RbCrF4 (P4/mbm)

The starting structure is that of KAlF4 (P4/mbm), with Al replaced by Cr, and K replaced by Rb.

VASP relaxed the atoms and the lattice in PBE+U, with PBE PAW potentials (F, Cr_pv, Rb_sv), a 520 eV cutoff, Gaussian smearing of 0.05 eV, U = 3.7 eV on Cr d and 4×4×2 k-points along the computed cell's own vectors. r2SCAN was run once at that geometry, with no U, from the same starting spins. Its potential for Cr has the 3p shell in the core. The spins are collinear and spin–orbit coupling is left out, so no moment has an orbital part. An atom's moment is the part within a sphere round it, so the atoms' moments needn't add up to the cell's. In a test, such moments on V to Ni lay typically 0.2 to 0.4 μB from measured ordered moments. In a test, a search of spin orders like the one below ended with antiparallel spins for three in four known antiferromagnets, and with parallel ones for seven in eight ferromagnets.

Computing times, on virtual CPUs of a shared server
Method | k-points | Work | Runs | Total CPU time
PBE+U (VASP) | 4×4×2 | 1 cell of 24 atoms, relaxed | 8 | 2.7 h
r2SCAN (VASP) | 4×4×2 | 1 cell of 24 atoms, fixed geometry | 1 | 42 min
A total includes any relaxation, mostly from another method's geometry, and further runs for band edges, spin states, other properties or references, whose cells and meshes can differ.

The PBE+U formation energy is against the pure elements, each relaxed by the same method but with no U on Cr. It includes the fitted corrections of Wang et al. (2021) that the Materials Project uses: −0.462 eV for each F and −1.999 eV for each Cr. In a test on known compounds, such values lay typically 0.05 eV per atom from measured enthalpies, and over 0.18 in one case of ten. It doesn't show whether the crystal is stable against other compounds.

Net spin moment of the 24-atom cell: PBE+U gives 0.00 μB, r2SCAN gives 0.00 μB
Formation energy: PBE+U gives −3.101 eV/atom
Volume: PBE+U gives 16.01 Å³ per atom

In PBE+U the state given has antiparallel spins that cancel, and a gap at the computed k-points. Its spins started with sizes of 4 μB on Cr. The cell was doubled to hold this order. The crystal was first relaxed from a start with parallel spins, and two other patterns of signs were then tried at that geometry. The lower lay 7 meV per atom of Cr below the first state, so it was relaxed in its turn and is the one given. The first had parallel spins, with a net moment of 12.00 μB for this cell. So small a difference leaves the true order open. The relaxation kept the symmetry of the atoms and their starting spins. Any distortions of under 0.02 Å were then averaged out.

The crystal is tetragonal (P4/mbm). Its 24-atom cell in POSCAR format:
RbCrF4
1.0
5.3956 0 0
0 5.3956 0
0 0 13.1968
F Cr Rb
16 4 4
Direct
0.6881 0.1881 0
0.8119 0.6881 0
0.1881 0.3119 0
0.3119 0.8119 0
0 0 0.1453
0.5 0.5 0.3547
0 0 0.3547
0.5 0.5 0.1453
0.6881 0.1881 0.5
0.8119 0.6881 0.5
0.1881 0.3119 0.5
0.3119 0.8119 0.5
0 0 0.6453
0.5 0.5 0.8547
0 0 0.8547
0.5 0.5 0.6453
0.5 0.5 0
0 0 0
0.5 0.5 0.5
0 0 0.5
0.5 0 0.25
0 0.5 0.25
0.5 0 0.75
0 0.5 0.75

Spin moments in μB, in the same order of atoms:
PBE+U: 0.00 0.00 0.00 0.00 −0.01 −0.01 0.01 0.01 0.00 0.00 0.00 0.00 0.01 0.01 −0.01 −0.01 2.90 −2.90 −2.90 2.90 0.00 0.00 0.00 0.00
r2SCAN: 0.00 0.00 0.00 0.00 −0.02 −0.02 0.02 0.02 0.00 0.00 0.00 0.00 0.02 0.02 −0.02 −0.02 2.85 −2.85 −2.85 2.85 0.00 0.00 0.00 0.00